Relaxed structures: CoNi3Si8

One point defect at a time was put into CoNi3Si8: Si vacancy (next to 4 Ni); Si vacancy (next to 2 Co, 2 Ni and 6 Si); Ni vacancy (site 1 of 2). The perfect cell has 24 atoms. Its lattice was held, and the atoms relaxed.

A neutral Si vacancy (next to 4 Ni) in CoNi3Si8 (Cmmm), 24-atom cell, relaxed in PBE (VASP):
23
Lattice="-3.8238 5.3954 -3.8304 3.8238 -5.3954 -3.8304 -3.8238 -5.3954 -3.8304" pbc="T T T"
Ni -3.824 -5.373 -11.452
Si -3.824 -4.025 -9.576
Ni -5.72 -2.713 -9.576
Ni -1.928 -2.713 -9.576
Ni -3.824 -5.373 -7.7
Si -1.882 -4.056 -7.662
Si -5.737 -1.335 -7.689
Si -1.91 -1.335 -7.689
Co -3.824 -0.004 -7.661
Si -1.913 -6.73 -7.632
Si 0 -6.714 -5.746
Si -3.824 -4.096 -5.746
Si 0 -4.087 -5.746
Ni -5.726 -2.698 -5.746
Ni -1.922 -2.698 -5.746
Si 0 -1.362 -5.746
Si -3.824 -1.317 -5.746
Si -3.824 1.348 -5.746
Si -1.882 -4.056 -3.829
Si 1.882 -4.056 -3.829
Si -1.91 -1.335 -3.802
Co -3.824 -0.004 -3.83
Si -1.942 1.34 -3.831

A neutral Ni vacancy (site 1 of 2) in CoNi3Si8 (Cmmm), 24-atom cell, relaxed in PBE (VASP):
{"group": "Immm", "cell": {"a": 7.648, "b": 7.661, "c": 10.791}, "sites": [["Co", "2b", 0, 0.5, 0.5], ["Co", "2c", 0, 0, 0.5], ["Ni", "2d", 0, 0.5, 0], ["Ni", "8k", 0.25, 0.25, 0.25], ["Si", "8l", 0, 0.2377, 0.1201], ["Si", "8l", 0, 0.2492, 0.3778], ["Si", "8m", 0.2466, 0, 0.3761], ["Si", "8m", 0.2469, 0, 0.1215]]}
